Relaxed structures: ScAuGe

Biaxial strain was applied to ScAuGe in the (11-20) plane. Positive strain is tensile. The atoms and the rest of the lattice relaxed, so that the only stress is the imposed one.

ScAuGe (P63mc), +1% biaxial strain in the (11-20) plane, relaxed in r2SCAN (VASP):
{"group": "Cmc2_1", "cell": {"a": 4.287, "b": 7.566, "c": 6.985}, "sites": [["Au", "4a", 0, 0.3346, 0.8034], ["Ge", "4a", 0, 0.3345, 0.1994], ["Sc", "4a", 0, 0.0036, 0.998]]}

ScAuGe (P63mc), +1% biaxial strain in the (11-20) plane, relaxed in PBEsol (GPAW):
{"group": "Cmc2_1", "cell": {"a": 4.276, "b": 7.549, "c": 6.86}, "sites": [["Au", "4a", 0, 0.3345, 0.8018], ["Ge", "4a", 0, 0.3346, 0.2013], ["Sc", "4a", 0, 0.0035, 0.9977]]}

ScAuGe (P63mc), +2% biaxial strain in the (11-20) plane, relaxed in r2SCAN (VASP):
{"group": "Cmc2_1", "cell": {"a": 4.247, "b": 7.641, "c": 7.054}, "sites": [["Au", "4a", 0, 0.336, 0.804], ["Ge", "4a", 0, 0.3357, 0.1987], ["Sc", "4a", 0, 0.0076, 0.9981]]}

ScAuGe (P63mc), +2% biaxial strain in the (11-20) plane, relaxed in PBEsol (GPAW):
{"group": "Cmc2_1", "cell": {"a": 4.236, "b": 7.624, "c": 6.928}, "sites": [["Au", "4a", 0, 0.3357, 0.8027], ["Ge", "4a", 0, 0.3359, 0.2004], ["Sc", "4a", 0, 0.0072, 0.9977]]}

ScAuGe (P63mc), +3% biaxial strain in the (11-20) plane, relaxed in r2SCAN (VASP):
{"group": "Cmc2_1", "cell": {"a": 4.207, "b": 7.716, "c": 7.123}, "sites": [["Au", "4a", 0, 0.3376, 0.8047], ["Ge", "4a", 0, 0.337, 0.198], ["Sc", "4a", 0, 0.0118, 0.9981]]}

ScAuGe (P63mc), +3% biaxial strain in the (11-20) plane, relaxed in PBEsol (GPAW):
{"group": "Cmc2_1", "cell": {"a": 4.195, "b": 7.698, "c": 6.996}, "sites": [["Au", "4a", 0, 0.3372, 0.8035], ["Ge", "4a", 0, 0.3371, 0.1997], ["Sc", "4a", 0, 0.0113, 0.9976]]}

ScAuGe (P63mc), +3% biaxial strain in the (11-20) plane, other dimensions held, relaxed in r2SCAN (VASP):
{"group": "Cmc2_1", "cell": {"a": 4.325, "b": 7.716, "c": 7.123}, "sites": [["Au", "4a", 0, 0.3354, 0.8061], ["Ge", "4a", 0, 0.3351, 0.1984], ["Sc", "4a", 0, 0.0058, 0.9963]]}

ScAuGe (P63mc), +3% biaxial strain in the (11-20) plane, other dimensions held, relaxed in PBEsol (GPAW):
{"group": "Cmc2_1", "cell": {"a": 4.315, "b": 7.698, "c": 6.996}, "sites": [["Au", "4a", 0, 0.3353, 0.8044], ["Ge", "4a", 0, 0.3351, 0.2004], ["Sc", "4a", 0, 0.0056, 0.996]]}
